Relaxed structures: Mg2ZnO3

In Mg2ZnO3, every Zn atom was replaced by Cd or Hg. Each began in the structure of Mg2ZnO3, and the atoms and the lattice relaxed within its symmetry.

Mg2ZnO3 (Pmmm), relaxed in r2SCAN (VASP):
{"group": "Pmmm", "cell": {"a": 2.99, "b": 4.221, "c": 8.963}, "sites": [["Mg", "1c", 0, 0, 0.5], ["Mg", "1f", 0.5, 0.5, 0], ["Mg", "2q", 0, 0, 0.1663], ["O", "1b", 0.5, 0, 0], ["O", "1g", 0, 0.5, 0.5], ["O", "2r", 0, 0.5, 0.1618], ["O", "2s", 0.5, 0, 0.333], ["Zn", "2t", 0.5, 0.5, 0.3315]]}

Mg2CdO3 (Pmmm), relaxed in r2SCAN (VASP):
{"group": "Pmmm", "cell": {"a": 3.098, "b": 4.442, "c": 9.429}, "sites": [["Cd", "2t", 0.5, 0.5, 0.3248], ["Mg", "1c", 0, 0, 0.5], ["Mg", "1f", 0.5, 0.5, 0], ["Mg", "2q", 0, 0, 0.1575], ["O", "1b", 0.5, 0, 0], ["O", "1g", 0, 0.5, 0.5], ["O", "2r", 0, 0.5, 0.1447], ["O", "2s", 0.5, 0, 0.3304]]}

Mg2CdO3 (Pmmm), relaxed in PBEsol (VASP):
{"group": "Pmmm", "cell": {"a": 3.102, "b": 4.44, "c": 9.425}, "sites": [["Cd", "2t", 0.5, 0.5, 0.325], ["Mg", "1c", 0, 0, 0.5], ["Mg", "1f", 0.5, 0.5, 0], ["Mg", "2q", 0, 0, 0.1583], ["O", "1b", 0.5, 0, 0], ["O", "1g", 0, 0.5, 0.5], ["O", "2r", 0, 0.5, 0.1453], ["O", "2s", 0.5, 0, 0.3306]]}

Mg2HgO3 (Pmmm), unstable to distortion according to a learned potential, relaxed in PBEsol (VASP):
{"group": "Pmmm", "cell": {"a": 3.144, "b": 4.485, "c": 9.684}, "sites": [["Hg", "2t", 0.5, 0.5, 0.3218], ["Mg", "1c", 0, 0, 0.5], ["Mg", "1f", 0.5, 0.5, 0], ["Mg", "2q", 0, 0, 0.1545], ["O", "1b", 0.5, 0, 0], ["O", "1g", 0, 0.5, 0.5], ["O", "2r", 0, 0.5, 0.1369], ["O", "2s", 0.5, 0, 0.3309]]}

Mg2CdO3 (Pmmm), held on the lattice of Mg2ZnO3, relaxed in r2SCAN (VASP):
{"group": "Pmmm", "cell": {"a": 2.99, "b": 4.221, "c": 8.963}, "sites": [["Cd", "2t", 0.5, 0.5, 0.3234], ["Mg", "1c", 0, 0, 0.5], ["Mg", "1f", 0.5, 0.5, 0], ["Mg", "2q", 0, 0, 0.1584], ["O", "1b", 0.5, 0, 0], ["O", "1g", 0, 0.5, 0.5], ["O", "2r", 0, 0.5, 0.1431], ["O", "2s", 0.5, 0, 0.331]]}

Mg2CdO3 (Pmmm), held on the lattice of Mg2ZnO3, relaxed in PBEsol (VASP):
{"group": "Pmmm", "cell": {"a": 2.996, "b": 4.229, "c": 8.978}, "sites": [["Cd", "2t", 0.5, 0.5, 0.3236], ["Mg", "1c", 0, 0, 0.5], ["Mg", "1f", 0.5, 0.5, 0], ["Mg", "2q", 0, 0, 0.159], ["O", "1b", 0.5, 0, 0], ["O", "1g", 0, 0.5, 0.5], ["O", "2r", 0, 0.5, 0.1436], ["O", "2s", 0.5, 0, 0.3311]]}
